Relaxed structures: TiAl6

Films of TiAl6 with (100) faces were cut to different thicknesses. Each has the bulk's composition, and bare surfaces. Indices refer to the conventional cell of the ordered crystal (C2/m). On the cubic axes of the simpler crystal in which Al and Ti aren't told apart, (100) is of the type {221}. The in-plane lattice was held at the bulk's, and all atoms relaxed.

TiAl6 (C2/m), relaxed in r2SCAN:
{"group": "C2/m", "cell": {"a": 9.563, "b": 2.838, "c": 8.426, "beta": 98.22}, "sites": [["Al", "4i", 0.0803, 0, 0.2814], ["Al", "4i", 0.1398, 0.5, 0.5714], ["Al", "4i", 0.2078, 0, 0.8623], ["Ti", "2b", 0, 0.5, 0]]}

The (100) surface of TiAl6 (C2/m), 4.7 Å film, relaxed in r2SCAN:
7
Lattice="2.8375 0 0 0 8.4259 0 0 0 16.9008" pbc="T T F"
Al 1.419 0.854 6.679
Al 0 3.107 7.143
Al 1.419 5.448 7.577
Ti 0 7.696 8.45
Al 1.419 1.518 9.324
Al 0 3.859 9.758
Al 1.419 6.113 10.222

The (100) surface of TiAl6 (C2/m), 4.7 Å film, relaxed in PBEsol:
7
Lattice="2.8325 0 0 0 8.4624 0 0 0 16.9008" pbc="T T F"
Al 1.416 0.852 6.712
Al 0 3.14 7.135
Al 1.416 5.503 7.532
Ti 0 7.73 8.45
Al 1.416 1.494 9.369
Al 0 3.857 9.766
Al 1.416 6.145 10.189

The (100) surface of TiAl6 (C2/m), 9.5 Å film, relaxed in r2SCAN:
14
Lattice="2.8375 0 0 0 8.4259 0 0 0 21.6414" pbc="T T F"
Al 1.419 0.787 6.647
Al 0 3.058 7.178
Al 1.419 5.35 7.746
Ti 0 7.647 8.422
Al 1.419 1.47 9.286
Al 0 3.858 9.778
Al 1.419 6.239 10.397
Al 0 8.424 11.244
Al 1.419 2.378 11.863
Al 0 4.767 12.355
Ti 1.419 7.016 13.219
Al 0 0.887 13.895
Al 1.419 3.179 14.464
Al 0 5.45 14.995

The (100) surface of TiAl6 (C2/m), 9.5 Å film, relaxed in PBEsol:
14
Lattice="2.8325 0 0 0 8.4624 0 0 0 21.6414" pbc="T T F"
Al 1.416 0.811 6.68
Al 0 3.13 7.12
Al 1.416 5.435 7.7
Ti 0 7.712 8.433
Al 1.416 1.481 9.312
Al 0 3.879 9.75
Al 1.416 6.274 10.378
Al 0 8.453 11.263
Al 1.416 2.385 11.891
Al 0 4.783 12.329
Ti 1.416 7.014 13.208
Al 0 0.828 13.941
Al 1.416 3.134 14.522
Al 0 5.453 14.961

The (100) surface of TiAl6 (C2/m), 14.2 Å film, relaxed in r2SCAN:
21
Lattice="2.8375 0 0 0 8.4259 0 0 0 26.3819" pbc="T T F"
Al 1.419 0.785 6.667
Al 0 3.03 7.235
Al 1.419 5.306 7.807
Ti 0 7.62 8.41
Al 1.419 1.425 9.307
Al 0 3.811 9.846
Al 1.419 6.211 10.418
Al 0 8.395 11.231
Al 1.419 2.321 11.9
Al 0 4.707 12.447
Ti 1.419 6.967 13.191
Al 0 0.8 13.935
Al 1.419 3.186 14.482
Al 0 5.538 15.151
Al 1.419 7.722 15.964
Al 0 1.697 16.536
Al 1.419 4.082 17.075
Ti 0 6.314 17.972
Al 1.419 0.201 18.575
Al 0 2.477 19.147
Al 1.419 4.722 19.715

The (100) surface of TiAl6 (C2/m), 14.2 Å film, relaxed in PBEsol:
21
Lattice="2.8325 0 0 0 8.4624 0 0 0 26.3819" pbc="T T F"
Al 1.416 0.8 6.687
Al 0 3.09 7.203
Al 1.416 5.391 7.766
Ti 0 7.686 8.417
Al 1.416 1.445 9.312
Al 0 3.847 9.826
Al 1.416 6.258 10.399
Al 0 8.434 11.243
Al 1.416 2.347 11.896
Al 0 4.749 12.433
Ti 1.416 6.997 13.191
Al 0 0.782 13.949
Al 1.416 3.184 14.486
Al 0 5.559 15.139
Al 1.416 7.736 15.983
Al 0 1.684 16.556
Al 1.416 4.086 17.07
Ti 0 6.308 17.965
Al 1.416 0.141 18.616
Al 0 2.441 19.179
Al 1.416 4.731 19.695
